Relaxed structures: CaMg3Au4

In CaMg3Au4, every Mg atom was replaced by Al or Zn. Each began in the structure of CaMg3Au4, and the atoms and the lattice relaxed within its symmetry.

CaMg3Au4 (P4/mmm), relaxed in PBEsol (our DFT code):
{"group": "P4/mmm", "cell": {"a": 4.7, "c": 6.793}, "sites": [["Au", "4i", 0, 0.5, 0.2715], ["Ca", "1a", 0, 0, 0], ["Mg", "1b", 0, 0, 0.5], ["Mg", "1c", 0.5, 0.5, 0], ["Mg", "1d", 0.5, 0.5, 0.5]]}

CaMg3Au4 (P4/mmm), relaxed in BEEF-vdW (VASP):
{"group": "P4/mmm", "cell": {"a": 4.827, "c": 6.944}, "sites": [["Au", "4i", 0, 0.5, 0.2703], ["Ca", "1a", 0, 0, 0], ["Mg", "1b", 0, 0, 0.5], ["Mg", "1c", 0.5, 0.5, 0], ["Mg", "1d", 0.5, 0.5, 0.5]]}

CaMg3Au4 (P4/mmm), relaxed in HSE06 (our DFT code):
{"group": "P4/mmm", "cell": {"a": 4.783, "c": 6.789}, "sites": [["Au", "4i", 0, 0.5, 0.2735], ["Ca", "1a", 0, 0, 0], ["Mg", "1b", 0, 0, 0.5], ["Mg", "1c", 0.5, 0.5, 0], ["Mg", "1d", 0.5, 0.5, 0.5]]}

CaMg3Au4 (P4/mmm), relaxed in HISS+SOC (our DFT code):
{"group": "P4/mmm", "cell": {"a": 4.766, "c": 6.778}, "sites": [["Au", "4i", 0, 0.5, 0.2745], ["Ca", "1a", 0, 0, 0], ["Mg", "1b", 0, 0, 0.5], ["Mg", "1c", 0.5, 0.5, 0], ["Mg", "1d", 0.5, 0.5, 0.5]]}

CaAl3Au4 (P4/mmm), unstable to distortion according to a learned potential, relaxed in PBEsol (our DFT code):
{"group": "P4/mmm", "cell": {"a": 4.523, "c": 6.848}, "sites": [["Al", "1b", 0, 0, 0.5], ["Al", "1c", 0.5, 0.5, 0], ["Al", "1d", 0.5, 0.5, 0.5], ["Au", "4i", 0, 0.5, 0.2796], ["Ca", "1a", 0, 0, 0]]}

CaAl3Au4 (P4/mmm), unstable to distortion according to a learned potential, relaxed in BEEF-vdW (VASP):
{"group": "P4/mmm", "cell": {"a": 4.622, "c": 7.013}, "sites": [["Al", "1b", 0, 0, 0.5], ["Al", "1c", 0.5, 0.5, 0], ["Al", "1d", 0.5, 0.5, 0.5], ["Au", "4i", 0, 0.5, 0.2786], ["Ca", "1a", 0, 0, 0]]}

CaAl3Au4 (P4/mmm), unstable to distortion according to a learned potential, relaxed in HSE06 (our DFT code):
{"group": "P4/mmm", "cell": {"a": 4.568, "c": 6.876}, "sites": [["Al", "1b", 0, 0, 0.5], ["Al", "1c", 0.5, 0.5, 0], ["Al", "1d", 0.5, 0.5, 0.5], ["Au", "4i", 0, 0.5, 0.2806], ["Ca", "1a", 0, 0, 0]]}

CaAl3Au4 (P4/mmm), unstable to distortion according to a learned potential, relaxed in HISS+SOC (our DFT code):
{"group": "P4/mmm", "cell": {"a": 4.547, "c": 6.824}, "sites": [["Al", "1b", 0, 0, 0.5], ["Al", "1c", 0.5, 0.5, 0], ["Al", "1d", 0.5, 0.5, 0.5], ["Au", "4i", 0, 0.5, 0.2815], ["Ca", "1a", 0, 0, 0]]}

CaZn3Au4 (P4/mmm), unstable to distortion according to a learned potential, relaxed in PBEsol (our DFT code):
{"group": "P4/mmm", "cell": {"a": 4.483, "c": 6.801}, "sites": [["Au", "4i", 0, 0.5, 0.2788], ["Ca", "1a", 0, 0, 0], ["Zn", "1b", 0, 0, 0.5], ["Zn", "1c", 0.5, 0.5, 0], ["Zn", "1d", 0.5, 0.5, 0.5]]}

CaZn3Au4 (P4/mmm), unstable to distortion according to a learned potential, relaxed in BEEF-vdW (VASP):
{"group": "P4/mmm", "cell": {"a": 4.656, "c": 6.945}, "sites": [["Au", "4i", 0, 0.5, 0.2768], ["Ca", "1a", 0, 0, 0], ["Zn", "1b", 0, 0, 0.5], ["Zn", "1c", 0.5, 0.5, 0], ["Zn", "1d", 0.5, 0.5, 0.5]]}

CaZn3Au4 (P4/mmm), unstable to distortion according to a learned potential, relaxed in HSE06 (our DFT code):
{"group": "P4/mmm", "cell": {"a": 4.584, "c": 6.804}, "sites": [["Au", "4i", 0, 0.5, 0.2791], ["Ca", "1a", 0, 0, 0], ["Zn", "1b", 0, 0, 0.5], ["Zn", "1c", 0.5, 0.5, 0], ["Zn", "1d", 0.5, 0.5, 0.5]]}

CaZn3Au4 (P4/mmm), unstable to distortion according to a learned potential, relaxed in HISS+SOC (our DFT code):
{"group": "P4/mmm", "cell": {"a": 4.549, "c": 6.799}, "sites": [["Au", "4i", 0, 0.5, 0.2801], ["Ca", "1a", 0, 0, 0], ["Zn", "1b", 0, 0, 0.5], ["Zn", "1c", 0.5, 0.5, 0], ["Zn", "1d", 0.5, 0.5, 0.5]]}

CaAl3Au4 (P4/mmm), held on the lattice of CaMg3Au4, relaxed in r2SCAN (our DFT code):
{"group": "P4/mmm", "cell": {"a": 4.728, "c": 6.834}, "sites": [["Al", "1b", 0, 0, 0.5], ["Al", "1c", 0.5, 0.5, 0], ["Al", "1d", 0.5, 0.5, 0.5], ["Au", "4i", 0, 0.5, 0.2838], ["Ca", "1a", 0, 0, 0]]}

CaAl3Au4 (P4/mmm), held on the lattice of CaMg3Au4, relaxed in PBEsol (our DFT code):
{"group": "P4/mmm", "cell": {"a": 4.7, "c": 6.791}, "sites": [["Al", "1b", 0, 0, 0.5], ["Al", "1c", 0.5, 0.5, 0], ["Al", "1d", 0.5, 0.5, 0.5], ["Au", "4i", 0, 0.5, 0.2827], ["Ca", "1a", 0, 0, 0]]}

CaAl3Au4 (P4/mmm), held on the lattice of CaMg3Au4, relaxed in BEEF-vdW (VASP):
{"group": "P4/mmm", "cell": {"a": 4.827, "c": 6.945}, "sites": [["Al", "1b", 0, 0, 0.5], ["Al", "1c", 0.5, 0.5, 0], ["Al", "1d", 0.5, 0.5, 0.5], ["Au", "4i", 0, 0.5, 0.2808], ["Ca", "1a", 0, 0, 0]]}

CaAl3Au4 (P4/mmm), held on the lattice of CaMg3Au4, relaxed in HSE06 (our DFT code):
{"group": "P4/mmm", "cell": {"a": 4.783, "c": 6.787}, "sites": [["Al", "1b", 0, 0, 0.5], ["Al", "1c", 0.5, 0.5, 0], ["Al", "1d", 0.5, 0.5, 0.5], ["Au", "4i", 0, 0.5, 0.2837], ["Ca", "1a", 0, 0, 0]]}

CaAl3Au4 (P4/mmm), held on the lattice of CaMg3Au4, relaxed in HISS+SOC (our DFT code):
{"group": "P4/mmm", "cell": {"a": 4.767, "c": 6.773}, "sites": [["Al", "1b", 0, 0, 0.5], ["Al", "1c", 0.5, 0.5, 0], ["Al", "1d", 0.5, 0.5, 0.5], ["Au", "4i", 0, 0.5, 0.2854], ["Ca", "1a", 0, 0, 0]]}
